Trigonal NaCuClBr from first principles

This crystal was modelled from NaAgClBr (R3m; itself made from AgCl by substitution) by replacing Ag by Cu.

The geometry is from PBE (VASP, 500 eV cutoff) under symmetry constraints. Values from the machine-learned potential MACE-MPA-0 follow a separate relaxation.

Computing times, on virtual CPUs of a shared server
Method | k-points | One run
PBE (VASP) | 8×8×8 | 56 s on 1 CPU
MACE-MPA-0 | n/a | under 1 s on 1 CPU
One run is the wall time to compute the 4-atom cell from scratch, at fixed geometry with those k-points, plus any analysis of its bands, orbitals and charges, which differs between methods.

A machine-learned potential finds that this structure, once disturbed, distorts and gains at least 95 meV per atom. The formation energy's elemental references include the Br2 molecule.

data_NaCuClBr
_symmetry_space_group_name_H-M 'R3m'
_symmetry_Int_Tables_number 160
_cell_length_a 4.051
_cell_length_b 4.051
_cell_length_c 19.089
_cell_angle_alpha 90
_cell_angle_beta 90
_cell_angle_gamma 120
loop_
_atom_site_label
_atom_site_fract_x
_atom_site_fract_y
_atom_site_fract_z
Na1 0 0 0.9897
Cl1 0 0 0.2536
Br1 0 0 0.7714
Cu1 0 0 0.4853

Na has 3 Br at 3.21 and 3 Cl at 2.69 Å; Cu has 3 Br at 2.51 Å.

At 0 K, PBE finds a vibration that is very soft or unstable.

Property | PBE | MACE-MPA-0
Band gap (eV) | 1.09 | n/a
Formation energy (eV/atom) | −0.940 | −1.006
Volume per atom (Å³) | 22.61 | 23.83
Harmonic-mean electron mass (m_e) | 0.267 | n/a
Highest TO phonon at Γ (cm⁻¹) | 178 | 193

In PBE the gap is nearly direct; the valence edge is mainly Cu d. Local-orbital PBE in the program SIESTA disagrees on the band gap, giving 1.48 eV.